Crystal record: LiYbTe2 (Fd-3m)

LiYbTe2 was modelled from LiYbS2 (R-3m) by replacing S by Te, then rearranging the Li and Yb atoms into a pattern of space group Fd-3m.

VASP relaxed the cell in HSE06, with PBE PAW potentials (Li_sv, Te_GW, Yb_3), a 520 eV cutoff, Gaussian smearing of 0.1 eV, 25% exact exchange screened at 0.2 1/Å, and energies, forces and stresses corrected to twice the k-points along each axis by r2SCAN's change. A copy was also relaxed with r2SCAN (VASP).

Computing times, on virtual CPUs of a shared Intel Xeon server
Method | k-points | One run
HSE06 (VASP) | 2×2×2 | 4.5 min on 12 CPUs
r2SCAN (VASP) | 4×4×4 | 2.9 min on 4 CPUs
MS2 (VASP) | 4×4×4 | 8.2 min on 1 CPU
TASK (VASP) | 4×4×4 | 5.9 min on 1 CPU
DSH (VASP) | 3×3×3 | 5.5 min on 16 CPUs
One run is the wall time to compute the 16-atom cell from scratch, at fixed geometry with those k-points, plus any analysis of its bands, orbitals and charges, which differs between methods. One run of DSH (VASP) leaves out the run for its permittivity. Semilocal runs correct the energies, forces and stresses of HSE06 (VASP) for a coarse k-mesh, and a single run's time leaves them out.

Spin-orbit coupling is left out of the properties listed below, though the crystal holds Te. HSE06: The 4f electrons are frozen in the core as in Yb3+, so there are no 4f levels or moments. r2SCAN: The 4f electrons are frozen in the core as in Yb3+, so there are no 4f levels or moments. The HSE06 k-mesh is coarse, which can put its gap about 0.05 eV off.

The crystal is cubic (Fd-3m). Its primitive cell in POSCAR format:
LiYbTe2
1.0
-4.2789 7.3985 0.009
-4.2678 -7.4048 0.009
0.011 4.9344 6.9784
Li Yb Te
4 4 8
Direct
0 0 0
0 0.5 0
0.5 0 0
0 0 0.5
0.5 0.5 0
0 0.5 0.5
0.5 0 0.5
0.5 0.5 0.5
0.7503 0.2497 0.7503
0.7503 0.751 0.7503
0.249 0.2497 0.7503
0.2497 0.7503 0.751
0.2497 0.7503 0.2497
0.2497 0.249 0.2497
0.751 0.7503 0.2497
0.7503 0.2497 0.249

Method | Band gap (eV) | Formation energy (eV/atom) | Volume per atom (Å³)
HSE06 | 1.62 | n/a | 27.59
r2SCAN | 1.38 | −1.512 | 27.89

In HSE06 the valence edge is mainly Te p; the conduction edge is mainly Yb d. In ABINIT, PBEsol gives a band gap of 0.00 eV (while in VASP it gives 0.80 eV) and a formation energy of −1.105 eV/atom (while in VASP it gives −1.270 eV/atom). PBEsol in the program VASP disagrees on the band gap, giving 0.80 eV. TASK in the program VASP disagrees on the band gap, giving 2.05 eV.

At 0 K, the machine-learned potential PET-OMat-S finds no imaginary vibration at the zone centre.